Pb3Hg3Zn2Se8 (Cmm2)

This crystal was built from Cd3Hg3Zn2Se8 (Cmm2; itself made from Cd3ZnSe4 by substitution) by replacing Cd by Pb.

How was it computed?
PBEsol: plane-wave DFT, gave the structure
HSE06: hybrid DFT, at the PBEsol geometry
PET-OMat-S: machine-learned potential, relaxed for itself

Computing times, on virtual CPUs of a shared Intel Xeon (Granite Rapids) server
Method | k-points | One run
PBEsol | 4×4×2 | 4.1 min on 1 CPU
r2SCAN | 4×4×2 | 79 s on 2 CPUs
HSE06 | 2×2×1 | 4.5 min on 2 CPUs
PET-OMat-S | n/a | under 1 s on 1 CPU
One run is the wall time to compute the 16-atom cell from scratch, at fixed geometry with those k-points, plus any analysis of its bands, orbitals and charges, which differs between methods.

A machine-learned potential finds that this structure, once disturbed, distorts and gains at least 27 meV per atom. The HSE06 k-mesh misses a band edge, which was reached by a step of 0.51 eV along the PBEsol bands. Spin-orbit coupling is left out of the properties listed below, though the crystal holds Hg and Pb.

Where are the atoms?
data_Pb3Hg3Zn2Se8
_symmetry_space_group_name_H-M 'Cmm2'
_symmetry_Int_Tables_number 35
_cell_length_a 8.754
_cell_length_b 8.782
_cell_length_c 12.637
_cell_angle_alpha 90
_cell_angle_beta 90
_cell_angle_gamma 90
loop_
_atom_site_label
_atom_site_fract_x
_atom_site_fract_y
_atom_site_fract_z
Zn1 0 0 0.0201
Zn2 0 0 0.481
Se1 0.2181 0 0.6052
Se2 0 0.2342 0.9101
Se3 0.24 0 0.1236
Se4 0 0.2212 0.3622
Pb1 0.25 0.25 0.7569
Pb2 0 0.5 0.4846
Hg1 0 0.5 0.0125
Hg2 0.25 0.25 0.243

What does the calculation predict?
Band gap (eV): PBEsol gives 0.31, HSE06 gives 0.90
Formation energy (eV/atom): PBEsol gives −0.301, PET-OMat-S gives −0.360
Volume per atom (Å³): PBEsol gives 30.36, PET-OMat-S gives 32.21
Harmonic-mean hole mass (m_e): PBEsol gives 0.59

In PBEsol the gap is indirect; the valence edge is mainly Se p.

What is known of its stability?
At 0 K, PBEsol finds it unstable, with imaginary vibration at the zone centre (down to 26i cm⁻¹).